Relaxed structures: CdZnSSe

In CdZnSSe, one Zn atom in 8 (next to 4 S) was replaced by Cu or Hg. All runs used one cell of 32 atoms, in which the atoms and the lattice relaxed.

Cu substituting for Zn (next to 4 S) in CdZnSSe (P-4m2), 1 in 8, spin-polarized, relaxed in r2SCAN (VASP):
{"group": "I-4m2", "cell": {"a": 8.155, "c": 22.968}, "sites": [["Cd", "16j", 0.2467, 0.2489, 0.8829], ["Cu", "2a", 0, 0, 0], ["S", "8i", 0, 0.2488, 0.9503], ["S", "8i", 0, 0.2494, 0.4468], ["Se", "8i", 0, 0.2487, 0.1905], ["Se", "8i", 0, 0.2515, 0.6896], ["Zn", "2b", 0, 0, 0.5], ["Zn", "2c", 0, 0.5, 0.25], ["Zn", "2d", 0, 0.5, 0.75], ["Zn", "4e", 0, 0, 0.2511], ["Zn", "4f", 0, 0.5, 0.0003]]}

Cu substituting for Zn (next to 4 S) in CdZnSSe (P-4m2), 1 in 8, spin-polarized, relaxed in PBEsol (VASP):
{"group": "I-4m2", "cell": {"a": 8.061, "c": 22.99}, "sites": [["Cd", "16j", 0.2465, 0.2497, 0.883], ["Cu", "2a", 0, 0, 0], ["S", "8i", 0, 0.2471, 0.9494], ["S", "8i", 0, 0.2499, 0.4469], ["Se", "8i", 0, 0.2495, 0.1901], ["Se", "8i", 0, 0.2506, 0.6898], ["Zn", "2b", 0, 0, 0.5], ["Zn", "2c", 0, 0.5, 0.25], ["Zn", "2d", 0, 0.5, 0.75], ["Zn", "4e", 0, 0, 0.2503], ["Zn", "4f", 0, 0.5, 0.5008]]}

Hg substituting for Zn (next to 4 S) in CdZnSSe (P-4m2), 1 in 8, relaxed in r2SCAN (VASP):
{"group": "I-4m2", "cell": {"a": 8.18, "c": 23.36}, "sites": [["Cd", "16j", 0.245, 0.2464, 0.3799], ["Hg", "2a", 0, 0, 0], ["S", "8i", 0, 0.2499, 0.4473], ["S", "8i", 0, 0.2667, 0.942], ["Se", "8i", 0, 0.247, 0.6927], ["Se", "8i", 0, 0.2521, 0.1897], ["Zn", "2b", 0, 0, 0.5], ["Zn", "2c", 0, 0.5, 0.25], ["Zn", "2d", 0, 0.5, 0.75], ["Zn", "4e", 0, 0, 0.2475], ["Zn", "4f", 0, 0.5, 0.5001]]}

Hg substituting for Zn (next to 4 S) in CdZnSSe (P-4m2), 1 in 8, relaxed in PBEsol (VASP):
{"group": "I-4m2", "cell": {"a": 8.127, "c": 23.178}, "sites": [["Cd", "16j", 0.245, 0.2463, 0.3801], ["Hg", "2a", 0, 0, 0], ["S", "8i", 0, 0.2499, 0.4472], ["S", "8i", 0, 0.266, 0.9419], ["Se", "8i", 0, 0.247, 0.6925], ["Se", "8i", 0, 0.2522, 0.1895], ["Zn", "2b", 0, 0, 0.5], ["Zn", "2c", 0, 0.5, 0.25], ["Zn", "2d", 0, 0.5, 0.75], ["Zn", "4e", 0, 0, 0.2473], ["Zn", "4f", 0, 0.5, 0.5002]]}
